Orthorhombic TaHfVN3 from first principles

TaHfVN3 was built from TaNbVN3 (Amm2; itself made from NbN by substitution) by replacing Nb by Hf.

Method
Structure relaxed by PBE in a DFT program. Relaxed separately: the machine-learned potential MACE-MPA-0 and r2SCAN.

Computing times, on virtual CPUs of a shared Intel Xeon (Granite Rapids) server
Method | k-points | One run
PBE | 13×12×12 | 2.1 min on 2 CPUs
r2SCAN | 13×12×12 | 1.8 min on 2 CPUs
MACE-MPA-0 | n/a | under 1 s on 1 CPU
One run is the wall time to compute the 6-atom cell from scratch, at fixed geometry with those k-points, plus any analysis of its bands, orbitals and charges, which differs between methods.

The density of states is a broadened average over interpolated bands, and can be 20% or more from the value at the Fermi level itself.

Structure
The crystal is orthorhombic (Amm2). Its primitive cell in JSON:
{"lattice_angstrom": [[2.8314, 0.0, 0.0], [0.0, 2.9527, 0.0], [0.0, -1.4763, 7.6055]], "species": ["N", "N", "N", "V", "Hf", "Ta"], "fractional": [[0.0, 0.4519, 0.9038], [0.0, 0.7736, 0.5472], [0.0, 0.1078, 0.2156], [0.5, 0.5572, 0.1143], [0.5, 0.894, 0.7881], [0.5, 0.2155, 0.431]]}

Properties
Property | Method and value
Formation energy (eV/atom) | PBE gives −1.111, MACE-MPA-0 gives −1.077, r2SCAN gives −1.308
Volume per atom (Å³) | PBE gives 10.60, MACE-MPA-0 gives 10.60, r2SCAN gives 10.44
Bulk modulus (GPa) | MACE-MPA-0 gives 302
Density of states at E_F (states/eV per atom) | PBE gives 0.45, r2SCAN gives 0.42

It has no band gap in PBE, and the states at the Fermi level are mainly V d, Hf d and Ta d.

Stability
At 0 K, MACE-MPA-0 finds no imaginary vibration in a supercell of 24 atoms.